La3YSe6 (P3m1)

This crystal was derived from La3YO6 (P3m1; itself made from La2O3 by substitution) by replacing O by Se.

Structure relaxed by HSE06 in our DFT code. Also run on that structure: MGGAC (VASP). Relaxed separately: r2SCAN (our DFT code) and the machine-learned potential MACE-MPA-0.

Computing times, on virtual CPUs of a shared Intel Xeon server
Method | k-points | One run
HSE06 (our DFT code) | 6×6×2 | 2.5 min on 4 CPUs
r2SCAN (our DFT code) | 6×6×2 | 89 s on 1 CPU
LAK (VASP) | 6×6×2 | not given
MGGAC (VASP) | 6×6×2 | not given
DD-PBE0 (VASP) | 3×3×1 | not given
MACE-MPA-0 | n/a | under 1 s on 1 CPU
One run is the wall time to compute the 10-atom cell from scratch, at fixed geometry with those k-points, plus any analysis of its bands, orbitals and charges, which differs between methods. One run of DD-PBE0 (VASP) leaves out the run for its permittivity.

MGGAC is a meta-GGA whose exchange comes from a model hole and depends on the kinetic energy density alone.

The crystal is trigonal (P3m1). Its primitive cell in POSCAR format:
La3YSe6
1.0
4.7591 0 0
-2.3795 4.1215 0
0 0 14.962
Se Y La
6 1 3
Direct
0 0 0.1861
0.6667 0.3333 0.3318
0.3333 0.6667 0.004
0 0 0.6749
0.6667 0.3333 0.8195
0.3333 0.6667 0.4929
0 0 0.3776
0.6667 0.3333 0.1234
0 0 0.8791
0.6667 0.3333 0.6107

La has 7 Se at 2.89 to 3.32 Å; Y has 7 Se at 2.83 to 3.24 Å.

Property | Method and value
Band gap (eV) | HSE06 gives 2.40, r2SCAN gives 2.02, MGGAC gives 2.38
Formation energy (eV/atom) | HSE06 gives −2.155, r2SCAN gives −2.206, MACE-MPA-0 gives −1.916
Volume per atom (Å³) | HSE06 gives 29.35, r2SCAN gives 29.54, MACE-MPA-0 gives 29.73
Bulk modulus (GPa) | MACE-MPA-0 gives 52
Harmonic-mean electron mass (m_e) | r2SCAN gives 0.687, MGGAC gives 0.760
Harmonic-mean hole mass (m_e) | r2SCAN gives 0.41, MGGAC gives 0.47
Shear modulus (GPa) | MACE-MPA-0 gives 15
Debye temperature from elasticity (K) | MACE-MPA-0 gives 177

LDA in the program GPAW has no result, as it didn't converge within the allowed steps.

At 0 K, HSE06 finds no imaginary vibration at the zone centre.